CuAuAg4 (C2/m)

This crystal was built from AuAg2 (Immm) by replacing 50% of the Au by Cu in an ordered pattern.

Method
We optimised the atoms and lattice with plane-wave r2SCAN in our DFT code, keeping the symmetry. For comparison we relaxed it with the hybrid HSE06 (our DFT code), PBEsol (our DFT code) and the machine-learned potential PET-MAD-S 1.6.

Computing times, on virtual CPUs of a shared AMD EPYC server
Method | k-points | One run
r2SCAN (our DFT code) | 9×9×8 | 1.8 min on 1 CPU
PBEsol (our DFT code) | 9×9×8 | 74 s on 1 CPU
MS-B86bl (VASP) | 9×9×8 | not given
r2SCAN+SOC (our DFT code) | 9×9×8 | 60 s on 4 CPUs
HSE06 (our DFT code) | 7×7×7 | 58 s on 6 CPUs
HISS (our DFT code) | 7×7×7 | 60 s on 6 CPUs
PET-MAD-S 1.6 | n/a | under 1 s on 1 CPU
One run is the wall time to compute the 6-atom cell from scratch, at fixed geometry with those k-points, plus any analysis of its bands, orbitals and charges, which differs between methods.

HSE06 tends to make a metal's bands too wide and its moments too large, so a GGA is often nearer to measurement. The density of states is a broadened average over interpolated bands, and can be 20% or more from the value at the Fermi level itself.

Structure
The crystal is monoclinic (C2/m). Its primitive cell in extended XYZ format, in Å:
6
Lattice="-1.4107 -2.0654 -4.2609 -1.4107 -2.0654 4.2609 -2.7954 4.1124 0" pbc="T T T"
Ag -2.808 -0.009 2.871
Ag -1.411 -2.065 -1.431
Ag -1.411 -2.065 1.431
Ag -2.808 -0.009 -2.871
Cu 0 0 0
Au -2.808 -0.009 0

Properties
Property | r2SCAN | HSE06 | PBEsol | PET-MAD-S 1.6
Formation energy (eV/atom) | 0.023 | 0.006 | 0.024 | 0.028
Volume per atom (Å³) | 16.44 | 16.84 | 15.91 | 16.53
Bulk modulus (GPa) | n/a | 101 | 134 | 103
Density of states at E_F (states/eV per atom) | 0.26 | 0.22 | 0.27 | n/a
Shear modulus (GPa) | n/a | 25 | 32 | 31
Debye temperature from elasticity (K) | n/a | 195 | 219 | 216
Highest phonon at Γ (cm⁻¹) | 183 | 170 | 193 | 177

It has no band gap in r2SCAN. It has none in HSE06 or HISS either.

Stability
At 0 K, r2SCAN finds no imaginary vibration at the zone centre. In r2SCAN it is unstable against its elements.